Tetragonal BaCaNi2Si2 from first principles

The starting structure is a calculated one from the Open Quantum Materials Database.

We optimised the atoms and lattice with plane-wave PBEsol, keeping the symmetry. For comparison we relaxed it with the hybrid HSE06.

Computing times, on virtual CPUs of a shared AMD EPYC server
Method | k-points | One run
PBEsol | 9×9×4 | 39 s on 1 CPU
r2SCAN | 9×9×4 | 38 s on 1 CPU
HSE06 | 7×7×3 | 75 s on 2 CPUs
PBEsol+DMFT (w2dynamics) | 10×10×4 | not given
One run is the wall time to compute the 6-atom cell from scratch, at fixed geometry with those k-points, plus any analysis of its bands, orbitals and charges, which differs between methods. DMFT's k-points and times are for primitive cells, which can have fewer atoms, and one run covers its bands and all the iterations of its loop.

The properties listed below are for a state with no moment on Ni. The plasma energy is the unscreened one, from the bands' slopes on the Fermi surface, which was sampled on a fine grid of its own, and not on the k-mesh. It is not the plasmon's energy, which is shifted by transitions between bands. Among metals that have been measured, Drude fits to optical data mostly come within 10% of such values for simple and noble metals. They are up to about 40% lower for transition metals and their compounds, and lower still for strongly correlated ones. The mean over directions is a root mean square, and can be far from the value in any one direction: here the values in the basal plane and along c differ by a factor of up to 1.6. The resistivity is only the part that phonons cause in a perfect, ordered crystal, by the Boltzmann equation with harmonic phonons and no thermal expansion. In tests, half of 74 compounds measured 1.1 to 2 times r2SCAN's value, or 1.2 to 2.1 times PBEsol's, in part from their defects. A quarter measured more, carbides often several times as much, and a few about a third less than was computed. The mean over directions is the inverse of the mean conductivity, and is near a polycrystal's value. HSE06 tends to make a metal's bands too wide and its moments too large, so a GGA is often nearer to measurement.

The crystal is tetragonal (P4mm). Its primitive cell in POSCAR format:
BaCaNi2Si2
1.0
3.978 0 0
0 3.978 0
0 0 8.3347
Si Ca Ni Ba
2 1 2 1
Direct
0 0 0.5344
0.5 0.5 0.8027
0.5 0.5 0.3978
0.5 0 0.6702
0 0.5 0.6702
0 0 0.0046

At 0 K, PBEsol finds no imaginary vibration in a supercell of 108 atoms, though the machine-learned potential MACE-MPA-0 finds a vibration that is very soft or unstable.

Property | PBEsol | HSE06
Formation energy (eV/atom) | −0.548 | −0.486
Volume per atom (Å³) | 21.98 | 23.09
Resistivity from phonons at 300 K (mean over directions), in μΩ cm | 33.3 | n/a
Drude plasma energy (mean over directions), in eV | 3.98 | n/a

It has no band gap in PBEsol. It has none in HSE06 either. Dynamical mean-field theory (PBEsol+DMFT in w2dynamics; U = 8.5 eV and J = 0.93 eV on Ni d) describes the paramagnet at 600 K. Such results depend on U and J. The paramagnet is a Fermi liquid. It has a mass enhancement of 1.1 and no large unscreened d moment.